Relaxed structures: InAl3P4

One point defect at a time was put into InAl3P4: P vacancy (site 2 of 4); P vacancy (site 3 of 4); Li interstitial. The perfect cell has 32 atoms. Its lattice was held, and the atoms relaxed.

InAl3P4 (R3m), relaxed in rev-vdW-DF2 (CP2K):
{"group": "R3m", "cell": {"a": 3.967, "c": 38.965}, "sites": [["Al", "3a", 0, 0, 0.2475], ["Al", "3a", 0, 0, 0.5], ["Al", "3a", 0, 0, 0.7527], ["In", "3a", 0, 0, 0.9994], ["P", "3a", 0, 0, 0.1862], ["P", "3a", 0, 0, 0.4388], ["P", "3a", 0, 0, 0.6921], ["P", "3a", 0, 0, 0.9334]]}

A neutral P vacancy (site 2 of 4) in InAl3P4 (R3m), 32-atom cell, spin-polarized, relaxed in r2SCAN (our DFT code):
{"group": "R3m", "cell": {"a": 7.891, "c": 38.752}, "sites": [["Al", "3a", 0, 0, 0.2475], ["Al", "3a", 0, 0, 0.4909], ["Al", "3a", 0, 0, 0.7525], ["Al", "9b", 0.0002, 0.5001, 0.7548], ["Al", "9b", 0.0022, 0.5011, 0.5005], ["Al", "9b", 0.0029, 0.5014, 0.2465], ["In", "3a", 0, 0, 0.0005], ["In", "9b", 0.001, 0.5005, 0.9998], ["P", "3a", 0, 0, 0.1863], ["P", "3a", 0, 0, 0.6918], ["P", "3a", 0, 0, 0.9327], ["P", "9b", 0.0001, 0.5001, 0.9337], ["P", "9b", 0.002, 0.501, 0.4394], ["P", "9b", 0.0077, 0.5038, 0.1847], ["P", "9b", 0.1681, 0.3363, 0.027]]}

A neutral P vacancy (site 2 of 4) in InAl3P4 (R3m), 32-atom cell, spin-polarized, relaxed in PBEsol (our DFT code):
{"group": "R3m", "cell": {"a": 7.876, "c": 38.629}, "sites": [["Al", "3a", 0, 0, 0.2476], ["Al", "3a", 0, 0, 0.49], ["Al", "3a", 0, 0, 0.7526], ["Al", "9b", 0.0025, 0.5012, 0.5006], ["Al", "9b", 0.0031, 0.5016, 0.2465], ["Al", "9b", 0.1681, 0.3362, 0.0883], ["In", "3a", 0, 0, 0.0005], ["In", "9b", 0.0012, 0.5006, 0.9998], ["P", "3a", 0, 0, 0.1862], ["P", "3a", 0, 0, 0.6917], ["P", "3a", 0, 0, 0.9326], ["P", "9b", 0.0001, 0.5, 0.9338], ["P", "9b", 0.0015, 0.5008, 0.4394], ["P", "9b", 0.0093, 0.5046, 0.1845], ["P", "9b", 0.1682, 0.3363, 0.0271]]}

A neutral P vacancy (site 3 of 4) in InAl3P4 (R3m), 32-atom cell, spin-polarized, relaxed in r2SCAN (our DFT code):
{"group": "R3m", "cell": {"a": 7.891, "c": 38.752}, "sites": [["Al", "3a", 0, 0, 0.0001], ["Al", "3a", 0, 0, 0.2534], ["Al", "3a", 0, 0, 0.7384], ["Al", "9b", 0.0002, 0.5001, 0.2529], ["Al", "9b", 0.0004, 0.5002, 0.0021], ["Al", "9b", 0.0018, 0.5009, 0.7481], ["In", "3a", 0, 0, 0.4996], ["In", "9b", 0.0025, 0.5012, 0.4985], ["P", "3a", 0, 0, 0.1914], ["P", "3a", 0, 0, 0.4337], ["P", "3a", 0, 0, 0.939], ["P", "9b", 0.0017, 0.5009, 0.687], ["P", "9b", 0.0076, 0.5038, 0.4319], ["P", "9b", 0.1669, 0.3337, 0.5253], ["P", "9b", 0.1681, 0.3362, 0.2736]]}

A neutral P vacancy (site 3 of 4) in InAl3P4 (R3m), 32-atom cell, spin-polarized, relaxed in PBEsol (our DFT code):
{"group": "R3m", "cell": {"a": 7.876, "c": 38.629}, "sites": [["Al", "3a", 0, 0, 0.0003], ["Al", "3a", 0, 0, 0.2535], ["Al", "3a", 0, 0, 0.7376], ["Al", "9b", 0.0002, 0.5001, 0.2529], ["Al", "9b", 0.002, 0.501, 0.7482], ["Al", "9b", 0.168, 0.336, 0.3357], ["In", "3a", 0, 0, 0.4995], ["In", "9b", 0.0027, 0.5014, 0.4984], ["P", "3a", 0, 0, 0.1911], ["P", "3a", 0, 0, 0.4338], ["P", "3a", 0, 0, 0.9389], ["P", "9b", 0.0012, 0.5006, 0.687], ["P", "9b", 0.009, 0.5045, 0.4318], ["P", "9b", 0.1669, 0.3338, 0.5252], ["P", "9b", 0.1682, 0.3363, 0.2737]]}

A neutral Li interstitial in InAl3P4 (R3m), 32-atom cell, relaxed in r2SCAN (our DFT code):
{"group": "R3m", "cell": {"a": 7.891, "c": 38.752}, "sites": [["Al", "3a", 0, 0, 0.0002], ["Al", "3a", 0, 0, 0.2526], ["Al", "3a", 0, 0, 0.7469], ["Al", "9b", 0.0003, 0.5002, 0.0002], ["Al", "9b", 0.0003, 0.5002, 0.2538], ["Al", "9b", 0.1692, 0.3384, 0.0796], ["In", "3a", 0, 0, 0.4986], ["In", "9b", 0.0109, 0.5054, 0.5006], ["Li", "3a", 0, 0, 0.1247], ["P", "3a", 0, 0, 0.1906], ["P", "3a", 0, 0, 0.4333], ["P", "3a", 0, 0, 0.686], ["P", "3a", 0, 0, 0.9389], ["P", "9b", 0.0001, 0.5001, 0.6858], ["P", "9b", 0.0003, 0.5001, 0.4335], ["P", "9b", 0.0011, 0.5006, 0.9388], ["P", "9b", 0.0048, 0.5024, 0.1928]]}

A neutral Li interstitial in InAl3P4 (R3m), 32-atom cell, relaxed in PBEsol (our DFT code):
{"group": "R3m", "cell": {"a": 7.876, "c": 38.629}, "sites": [["Al", "3a", 0, 0, 0.0002], ["Al", "3a", 0, 0, 0.2526], ["Al", "3a", 0, 0, 0.7469], ["Al", "9b", 0.0004, 0.5002, 0.2538], ["Al", "9b", 0.0004, 0.5002, 0.0002], ["Al", "9b", 0.169, 0.3381, 0.0797], ["In", "3a", 0, 0, 0.4985], ["In", "9b", 0.0109, 0.5054, 0.5006], ["Li", "3a", 0, 0, 0.1249], ["P", "3a", 0, 0, 0.1906], ["P", "3a", 0, 0, 0.4333], ["P", "3a", 0, 0, 0.6859], ["P", "3a", 0, 0, 0.9388], ["P", "9b", 0.0002, 0.5001, 0.6857], ["P", "9b", 0.0005, 0.5002, 0.4336], ["P", "9b", 0.0012, 0.5006, 0.9388], ["P", "9b", 0.0051, 0.5025, 0.1928]]}

A neutral Li interstitial in InAl3P4 (R3m), 32-atom cell, relaxed in rev-vdW-DF2 (CP2K):
{"group": "R3m", "cell": {"a": 7.935, "c": 38.965}, "sites": [["Al", "3a", 0, 0, 0.2532], ["Al", "3a", 0, 0, 0.7472], ["Al", "3a", 0, 0, 0.9999], ["Al", "9b", 0.0048, 0.5024, 0.2539], ["Al", "9b", 0.1668, 0.3336, 0.3331], ["Al", "9b", 0.1669, 0.3338, 0.0794], ["In", "3a", 0, 0, 0.5018], ["In", "9b", 0.1724, 0.3448, 0.8327], ["Li", "3a", 0, 0, 0.8747], ["P", "3a", 0, 0, 0.0611], ["P", "3a", 0, 0, 0.314], ["P", "3a", 0, 0, 0.5673], ["P", "3a", 0, 0, 0.809], ["P", "9b", 0.0001, 0.5, 0.5668], ["P", "9b", 0.1668, 0.3336, 0.6477], ["P", "9b", 0.1672, 0.3343, 0.3944], ["P", "9b", 0.1695, 0.339, 0.1402]]}
